Be2Mg3Se5 (R3m)

This crystal was derived from Be2Zn3Se5 (R3m; itself made from ZnSe by substitution) by replacing Zn by Mg.

How was it computed?
We optimised the atoms and lattice with plane-wave HSE06 in our DFT code, keeping the symmetry. For comparison we relaxed it with r2SCAN (our DFT code) and the machine-learned potential MACE-MPA-0.

Computing times, on virtual CPUs of a shared AMD EPYC server
Method | k-points | One run
HSE06 (our DFT code) | 4×4×4 | 66 s on 2 CPUs
r2SCAN (our DFT code) | 7×7×7 | 1.8 min on 1 CPU
LAK (VASP) | 7×7×7 | not given
TASK (VASP) | 7×7×7 | not given
DD-r2SCANH (VASP) | 4×4×4 | not given
MACE-MPA-0 | n/a | under 1 s on 1 CPU
One run is the wall time to compute the 10-atom cell from scratch, at fixed geometry with those k-points, plus any analysis of its bands, orbitals and charges, which differs between methods. One run of DD-r2SCANH (VASP) leaves out the run for its permittivity. Semilocal runs correct the energies, forces and stresses of HSE06 (our DFT code) for a coarse k-mesh, and a single run's time leaves them out.

The HSE06 k-mesh is coarse, which can put its gap about 0.05 eV off.

Where are the atoms?
The crystal is trigonal, R3m (No. 160, hexagonal axes), with a = 3.957 Å, c = 49.671 Å. Its sites are Be 3a (0, 0, 0.7963), 3a (0, 0, 0.4051); Mg 3a (0, 0, 0.0064), 3a (0, 0, 0.6006), 3a (0, 0, 0.1949); Se 3a (0, 0, 0.6520), 3a (0, 0, 0.2462), 3a (0, 0, 0.8408), 3a (0, 0, 0.4496), 3a (0, 0, 0.0581). Mg has 4 Se at 2.51 to 2.57 Å; Be has 4 Se at 2.21 to 2.38 Å.

What does the calculation predict?
Band gap (eV): HSE06 gives 3.66, r2SCAN gives 3.35
Formation energy (eV/atom): HSE06 gives −1.130, r2SCAN gives −1.167, MACE-MPA-0 gives −0.991
Volume per atom (Å³): HSE06 gives 22.45, r2SCAN gives 22.50, MACE-MPA-0 gives 23.07
Bulk modulus (GPa): MACE-MPA-0 gives 57
Harmonic-mean hole mass (m_e): r2SCAN gives 0.61

In HSE06 the gap is direct.

What is known of its stability?
At 0 K, HSE06 finds no imaginary vibration at the zone centre.